Relaxed structures: Ti2Cd

Films of Ti2Cd with (110) faces were cut to different thicknesses. Each has the bulk's composition, and bare surfaces. Indices refer to the conventional cell of the ordered crystal (I4/mmm). On the cubic axes of the simpler crystal in which Cd and Ti aren't told apart, (110) is of the type {100}. The in-plane lattice was held at the bulk's, and all atoms relaxed.

The (110) surface of Ti2Cd (I4/mmm), 4.1 Å film, relaxed in PBE (VASP):
6
Lattice="7.0412 0.001 0 -1.1663 3.8803 0 0 0 15.0281" pbc="T T F"
Cd -0.583 1.94 6.439
Ti 2.266 0.681 6.627
Ti 3.609 3.2 6.627
Ti 4.192 1.26 8.401
Ti 1.683 2.621 8.401
Cd 0 0 8.589

The (110) surface of Ti2Cd (I4/mmm), 6.1 Å film, relaxed in PBE (VASP):
9
Lattice="7.0412 0.001 0 -1.1663 3.8803 0 0 0 17.0562" pbc="T T F"
Cd -0.583 1.94 6.339
Ti 2.251 0.677 6.702
Ti 3.624 3.205 6.702
Cd 0 0 8.528
Ti 4.191 1.26 8.528
Ti 1.684 2.622 8.528
Ti 2.251 0.677 10.354
Ti 3.624 3.205 10.354
Cd -0.583 1.94 10.717

The (110) surface of Ti2Cd (I4/mmm), 8.1 Å film, relaxed in PBE (VASP):
12
Lattice="7.0412 0.001 0 -1.1663 3.8803 0 0 0 19.0843" pbc="T T F"
Cd -0.583 1.94 6.357
Ti 2.252 0.677 6.658
Ti 3.623 3.204 6.658
Cd 0 0 8.494
Ti 4.174 1.255 8.518
Ti 1.701 2.627 8.518
Ti 2.284 0.687 10.566
Cd -0.583 1.94 10.59
Ti 3.591 3.195 10.566
Ti 4.206 1.264 12.426
Ti 1.669 2.617 12.426
Cd 0 0 12.728

The (110) surface of Ti2Cd (I4/mmm), 10.1 Å film, relaxed in PBE (VASP):
15
Lattice="7.0412 0.001 0 -1.1663 3.8803 0 0 0 21.1124" pbc="T T F"
Cd -0.583 1.94 6.33
Ti 2.254 0.678 6.659
Ti 3.621 3.204 6.659
Cd 0 0 8.494
Ti 4.171 1.254 8.535
Ti 1.704 2.628 8.535
Ti 2.284 0.687 10.556
Cd -0.583 1.94 10.556
Ti 3.591 3.195 10.556
Cd 0 0 12.618
Ti 4.171 1.254 12.577
Ti 1.704 2.628 12.577
Ti 2.254 0.678 14.453
Ti 3.621 3.204 14.453
Cd -0.583 1.94 14.783
